Relaxed structures: NaSbTe2

In NaSbTe2, a fraction x of the Te atoms was replaced by Se. Every composition used one cell of 8 atoms with 4 of these sites, and the atoms and the lattice relaxed.

NaSbTe2 (C2/m), relaxed in PBEsol (VASP):
{"group": "C2/m", "cell": {"a": 7.536, "b": 4.36, "c": 7.922, "beta": 108.52}, "sites": [["Na", "2a", 0, 0, 0], ["Sb", "2d", 0, 0.5, 0.5], ["Te", "4i", 0.244, 0, 0.7318]]}

NaSbTe2 (C2/m), relaxed in LDA (GPAW):
{"group": "C2/m", "cell": {"a": 7.458, "b": 4.315, "c": 7.779, "beta": 108.67}, "sites": [["Na", "2a", 0, 0, 0], ["Sb", "2d", 0, 0.5, 0.5], ["Te", "4i", 0.2451, 0, 0.735]]}

Na2Sb2Te3Se (Pm), relaxed in LDA (GPAW):
{"group": "Pm", "cell": {"a": 7.352, "b": 4.251, "c": 7.641, "beta": 108.59}, "sites": [["Na", "1a", 0.0198, 0, 0.9928], ["Na", "1b", 0.4703, 0.5, 0.9758], ["Sb", "1a", 0.5011, 0, 0.5122], ["Sb", "1b", 0.0042, 0.5, 0.5077], ["Se", "1a", 0.2423, 0, 0.7251], ["Te", "1a", 0.7553, 0, 0.2674], ["Te", "1b", 0.2572, 0.5, 0.2674], ["Te", "1b", 0.7497, 0.5, 0.7515]]}

NaSbTeSe (P2/m), relaxed in LDA (GPAW):
{"group": "P2/m", "cell": {"a": 7.232, "b": 4.189, "c": 7.584, "beta": 108.57}, "sites": [["Na", "1a", 0, 0, 0], ["Na", "1e", 0.5, 0.5, 0], ["Sb", "1f", 0, 0.5, 0.5], ["Sb", "1g", 0.5, 0, 0.5], ["Se", "2m", 0.2415, 0, 0.7203], ["Te", "2n", 0.2524, 0.5, 0.2536]]}

NaSbTeSe (P2/m), relaxed in r2SCAN (GPAW):
{"group": "P2/m", "cell": {"a": 7.372, "b": 4.267, "c": 7.764, "beta": 108.47}, "sites": [["Na", "1a", 0, 0, 0], ["Na", "1e", 0.5, 0.5, 0], ["Sb", "1f", 0, 0.5, 0.5], ["Sb", "1g", 0.5, 0, 0.5], ["Se", "2m", 0.2406, 0, 0.7173], ["Te", "2n", 0.2536, 0.5, 0.2565]]}

Na2Sb2TeSe3 (Pm), relaxed in LDA (GPAW):
{"group": "Pm", "cell": {"a": 7.123, "b": 4.12, "c": 7.389, "beta": 108.72}, "sites": [["Na", "1a", 0.0226, 0, 0.0195], ["Na", "1b", 0.4853, 0.5, 0.0048], ["Sb", "1a", 0.4948, 0, 0.4928], ["Sb", "1b", 0.9986, 0.5, 0.4887], ["Se", "1a", 0.2415, 0, 0.7218], ["Se", "1a", 0.754, 0, 0.2624], ["Se", "1b", 0.2547, 0.5, 0.2624], ["Te", "1b", 0.7486, 0.5, 0.7476]]}

NaSbSe2 (C2/m), relaxed in PBEsol (VASP):
{"group": "C2/m", "cell": {"a": 7.075, "b": 4.09, "c": 7.385, "beta": 108.65}, "sites": [["Na", "2a", 0, 0, 0], ["Sb", "2d", 0, 0.5, 0.5], ["Se", "4i", 0.2447, 0, 0.7338]]}

NaSbSe2 (C2/m), relaxed in LDA (GPAW):
{"group": "C2/m", "cell": {"a": 7.008, "b": 4.051, "c": 7.255, "beta": 108.8}, "sites": [["Na", "2a", 0, 0, 0], ["Sb", "2d", 0, 0.5, 0.5], ["Se", "4i", 0.2458, 0, 0.7371]]}
